Tetragonal Cr4InGa from first principles

Cr4InGa was derived from Cr2Al (I4/mmm) by making a 2 + 2 superlattice of Al and Ga (001) planes, then replacing Al by In.

Structure relaxed by r2SCAN in a DFT program. Relaxed separately: the machine-learned potential PET-OMat-S.

Computing times, on virtual CPUs of a shared AMD EPYC server
Method | k-points | One run
r2SCAN | 11×11×2 | 4.2 min on 2 CPUs
r2SCAN+rVV10 | 11×11×2 | 1.9 min on 2 CPUs
PET-OMat-S | n/a | under 1 s on 1 CPU
PBEsol+DMFT (w2dynamics) | 12×12×2 | not given
One run is the wall time to compute the 12-atom cell from scratch, at fixed geometry with those k-points, plus any analysis of its bands, orbitals and charges, which differs between methods. DMFT's k-points and times are for primitive cells, which can have fewer atoms, and one run covers its bands and all the iterations of its loop.

r2SCAN tends to overstate a metal's moments. Bulk Cr4InGa was computed with parallel spins. At its relaxed geometry under PBEsol, the lower of two antiparallel starts ends within 15 meV per magnetic atom, so the true order is left open. That test may not hold for r2SCAN, which finds much larger moments.

The crystal is tetragonal (P4/nmm). Its primitive cell in fractional coordinates:
a, b, c = 3.074, 3.074, 17.948 Å; α, β, γ = 90°, 90°, 90°
Ga 0 0 0.0136
Ga 0.5 0.5 0.2364
In 0 0 0.4972
In 0.5 0.5 0.7528
Cr 0 0 0.1585
Cr 0 0 0.656
Cr 0.5 0.5 0.394
Cr 0.5 0.5 0.9279
Cr 0.5 0.5 0.0915
Cr 0.5 0.5 0.594
Cr 0 0 0.3221
Cr 0 0 0.856

At 0 K, r2SCAN finds a vibration that is very soft or unstable. In r2SCAN it is unstable against its elements.

Formation energy (eV/atom): PET-OMat-S gives 0.129
Volume per atom (Å³): PET-OMat-S gives 13.72
Bulk modulus (GPa): PET-OMat-S gives 117

The hybrid HSE12s in a DFT program has no result, as its electronic state failed the program's own checks. The hybrid HSE06 in a DFT program has no result, as its electronic state failed the program's own checks. Dynamical mean-field theory (PBEsol+DMFT in w2dynamics; U = 4.5 eV and J = 0.7 eV on Cr d) describes the paramagnet at 600 K. Such results depend on U and J. The paramagnet is a Fermi liquid. It has a mass enhancement of 1.8 and unscreened d moments of up to 1.0 μB.